Relaxed structures: Sn3S5Se

In Sn3S5Se, one Se atom in 4 was replaced by P, As or Bi. All runs used one cell of 36 atoms, in which the atoms and the lattice relaxed.

P substituting for Se in Sn3S5Se (P3m1), 1 in 4, relaxed in PBE+D3(BJ) (VASP):
{"group": "P3m1", "cell": {"a": 7.345, "c": 17.749}, "sites": [["P", "1a", 0, 0, 0.9144], ["S", "1a", 0, 0, 0.2515], ["S", "1a", 0, 0, 0.5796], ["S", "1b", "1/3", "2/3", 0.0851], ["S", "1b", "1/3", "2/3", 0.418], ["S", "1b", "1/3", "2/3", 0.7462], ["S", "3d", 0.0009, 0.5005, 0.2514], ["S", "3d", 0.3325, 0.1663, 0.7464], ["S", "3d", 0.3339, 0.1669, 0.4176], ["S", "3d", 0.3376, 0.1688, 0.0913], ["S", "3d", 0.5002, 0.0003, 0.58], ["Se", "3d", 0.5012, 0.0024, 0.9109], ["Sn", "1c", "2/3", "1/3", 0.007], ["Sn", "1c", "2/3", "1/3", 0.334], ["Sn", "1c", "2/3", "1/3", 0.6634], ["Sn", "3d", 0.1624, 0.3248, 0.0052], ["Sn", "3d", 0.1666, 0.3332, 0.6628], ["Sn", "3d", 0.1667, 0.3335, 0.3347]]}

As substituting for Se in Sn3S5Se (P3m1), 1 in 4, relaxed in PBE+D3(BJ) (VASP):
{"group": "P3m1", "cell": {"a": 7.356, "c": 17.758}, "sites": [["As", "1a", 0, 0, 0.9078], ["S", "1a", 0, 0, 0.2517], ["S", "1a", 0, 0, 0.5796], ["S", "1b", "1/3", "2/3", 0.087], ["S", "1b", "1/3", "2/3", 0.4178], ["S", "1b", "1/3", "2/3", 0.7457], ["S", "3d", 0.0001, 0.5, 0.5796], ["S", "3d", 0.0007, 0.5004, 0.2517], ["S", "3d", 0.3331, 0.1665, 0.7458], ["S", "3d", 0.3338, 0.1669, 0.4176], ["S", "3d", 0.3387, 0.1694, 0.0917], ["Se", "3d", 0, 0.5, 0.9121], ["Sn", "1c", "2/3", "1/3", 0.0058], ["Sn", "1c", "2/3", "1/3", 0.3342], ["Sn", "1c", "2/3", "1/3", 0.6625], ["Sn", "3d", 0.1634, 0.3268, 0.007], ["Sn", "3d", 0.1667, 0.3333, 0.6625], ["Sn", "3d", 0.1667, 0.3334, 0.3347]]}

Bi substituting for Se in Sn3S5Se (P3m1), 1 in 4, relaxed in PBE+D3(BJ) (VASP):
{"group": "P3m1", "cell": {"a": 7.369, "c": 17.896}, "sites": [["Bi", "1a", 0, 0, 0.8894], ["S", "1a", 0, 0, 0.253], ["S", "1a", 0, 0, 0.5791], ["S", "1b", "1/3", "2/3", 0.0914], ["S", "1b", "1/3", "2/3", 0.4176], ["S", "1b", "1/3", "2/3", 0.7439], ["S", "3d", 0.0003, 0.5001, 0.253], ["S", "3d", 0.0033, 0.5016, 0.5782], ["S", "3d", 0.3335, 0.1668, 0.7437], ["S", "3d", 0.3336, 0.1668, 0.4176], ["S", "3d", 0.3446, 0.1723, 0.0938], ["Se", "3d", 0.0031, 0.5015, 0.9143], ["Sn", "1c", "2/3", "1/3", 0.0043], ["Sn", "1c", "2/3", "1/3", 0.335], ["Sn", "1c", "2/3", "1/3", 0.6586], ["Sn", "3d", 0.1646, 0.3292, 0.0125], ["Sn", "3d", 0.1667, 0.3335, 0.3353], ["Sn", "3d", 0.1669, 0.3339, 0.661]]}
